Relaxed structures: Al2NP

Films of Al2NP with (11-20) faces were cut to different thicknesses. Each has the bulk's composition, and bare surfaces. Indices refer to the conventional cell of the ordered crystal (R-3m). The in-plane lattice was held at the bulk's, and all atoms relaxed.

The (11-20) surface of Al2NP (R-3m), 4.7 Å film, relaxed in PBEsol (VASP):
12
Lattice="5.8268 -0.002 0 -1.6871 5.1649 0 0 0 16.1372" pbc="T T F"
P 2.913 -0.001 6.334
Al 0.585 1.338 6.554
Al 3.554 3.825 6.554
N -0.844 2.582 6.737
N 0 0 8.069
Al 4.133 1.307 8.069
P 2.07 2.581 8.069
Al 0.007 3.856 8.069
N -0.844 2.582 9.4
Al 0.585 1.338 9.583
Al 3.554 3.825 9.583
P 2.913 -0.001 9.803

The (11-20) surface of Al2NP (R-3m), 6.3 Å film, relaxed in PBEsol (VASP):
16
Lattice="5.8268 -0.002 0 -1.6871 5.1649 0 0 0 17.7057" pbc="T T F"
P 2.913 -0.001 5.727
Al 0.784 1.518 6.562
Al 3.356 3.645 6.562
N -0.844 2.582 6.738
N 0 0 7.346
Al 4.151 1.012 7.439
Al -0.011 4.151 7.439
P 2.07 2.581 8.27
P 2.913 -0.001 9.435
Al 0.833 1.568 10.266
Al 3.307 3.595 10.266
N -0.844 2.582 10.36
N 0 0 10.967
Al 4.199 1.063 11.143
Al -0.06 4.1 11.143
P 2.07 2.581 11.979

The (11-20) surface of Al2NP (R-3m), 7.8 Å film, relaxed in PBEsol (VASP):
20
Lattice="5.8268 -0.002 0 -1.6871 5.1649 0 0 0 19.2743" pbc="T T F"
P 2.913 -0.001 6.239
Al 0.631 1.333 6.541
Al 3.508 3.83 6.541
N -0.844 2.582 6.79
Al 4.136 1.287 7.948
Al 0.004 3.876 7.948
P 2.07 2.581 8.044
N 0 0 8.141
P 2.913 -0.001 9.637
Al 0.646 1.272 9.637
N -0.844 2.582 9.637
Al 3.494 3.891 9.637
N 0 0 11.134
P 2.07 2.581 11.231
Al 4.136 1.287 11.326
Al 0.004 3.876 11.326
N -0.844 2.582 12.484
Al 0.631 1.333 12.733
Al 3.508 3.83 12.733
P 2.913 -0.001 13.036

The (11-20) surface of Al2NP (R-3m), 9.4 Å film, relaxed in PBEsol (VASP):
24
Lattice="5.8268 -0.002 0 -1.6871 5.1649 0 0 0 20.8429" pbc="T T F"
P 2.913 -0.001 5.447
Al 0.786 1.517 6.289
Al 3.354 3.646 6.289
N -0.844 2.582 6.509
N 0 0 7.101
Al 4.14 0.999 7.18
Al 0 4.164 7.18
P 2.07 2.581 8.046
P 2.913 -0.001 9.161
Al 0.784 1.55 9.902
Al 3.356 3.613 9.902
N -0.844 2.582 10.164
N 0 0 10.679
Al 4.2 1.03 10.941
Al -0.06 4.133 10.941
P 2.07 2.581 11.681
P 2.913 -0.001 12.797
Al 0.844 1.581 13.663
N -0.844 2.582 13.742
Al 3.296 3.582 13.663
N 0 0 14.334
Al 4.198 1.063 14.554
Al -0.058 4.1 14.554
P 2.07 2.581 15.395
